Relaxed structures: CuTe

In CuTe, every Te atom was replaced by S or Se. Each began in the structure of CuTe, and the atoms and the lattice relaxed within its symmetry.

CuTe (Pmmn), relaxed in LDA (SIESTA):
{"group": "Pmmn", "origin": 2, "cell": {"a": 3.1, "b": 3.902, "c": 6.965}, "sites": [["Cu", "2b", 0.25, 0.75, 0.54], ["Te", "2a", 0.25, 0.25, 0.7844]]}

CuS (Pmmn), unstable to distortion according to a learned potential, relaxed in r2SCAN+D3(BJ) (VASP):
{"group": "Pmmn", "origin": 2, "cell": {"a": 2.705, "b": 3.846, "c": 6.009}, "sites": [["Cu", "2b", 0.25, 0.75, 0.5831], ["S", "2a", 0.25, 0.25, 0.7781]]}

CuS (Pmmn), unstable to distortion according to a learned potential, relaxed in PBE+D3(BJ) (GPAW):
{"group": "Pmmn", "origin": 2, "cell": {"a": 2.666, "b": 3.85, "c": 5.967}, "sites": [["Cu", "2b", 0.25, 0.75, 0.589], ["S", "2a", 0.25, 0.25, 0.7885]]}

CuS (Pmmn), unstable to distortion according to a learned potential, relaxed in LDA (SIESTA):
{"group": "Pmmn", "origin": 2, "cell": {"a": 2.612, "b": 3.791, "c": 5.877}, "sites": [["Cu", "2b", 0.25, 0.75, 0.5866], ["S", "2a", 0.25, 0.25, 0.7926]]}

CuSe (Pmmn), relaxed in r2SCAN+D3(BJ) (VASP):
{"group": "Pmmn", "origin": 2, "cell": {"a": 2.819, "b": 3.92, "c": 6.465}, "sites": [["Cu", "2b", 0.25, 0.75, 0.5656], ["Se", "2a", 0.25, 0.25, 0.7798]]}

CuSe (Pmmn), relaxed in LDA (SIESTA):
{"group": "Pmmn", "origin": 2, "cell": {"a": 2.761, "b": 3.865, "c": 6.389}, "sites": [["Cu", "2b", 0.25, 0.75, 0.5656], ["Se", "2a", 0.25, 0.25, 0.7914]]}

CuSe (Pmmn), held on the lattice of CuTe, relaxed in r2SCAN+D3(BJ) (VASP):
{"group": "Pmmn", "origin": 2, "cell": {"a": 3.218, "b": 3.956, "c": 7.038}, "sites": [["Cu", "2b", 0.25, 0.75, 0.5342], ["Se", "2a", 0.25, 0.25, 0.735]]}

CuSe (Pmmn), held on the lattice of CuTe, relaxed in PBE+D3(BJ) (GPAW):
{"group": "Pmmn", "origin": 2, "cell": {"a": 3.129, "b": 3.987, "c": 6.813}, "sites": [["Cu", "2b", 0.25, 0.75, 0.5464], ["Se", "2a", 0.25, 0.25, 0.7525]]}

CuSe (Pmmn), held on the lattice of CuTe, relaxed in LDA (SIESTA):
{"group": "Pmmn", "origin": 2, "cell": {"a": 3.1, "b": 3.902, "c": 6.966}, "sites": [["Cu", "2b", 0.25, 0.75, 0.5422], ["Se", "2a", 0.25, 0.25, 0.7501]]}
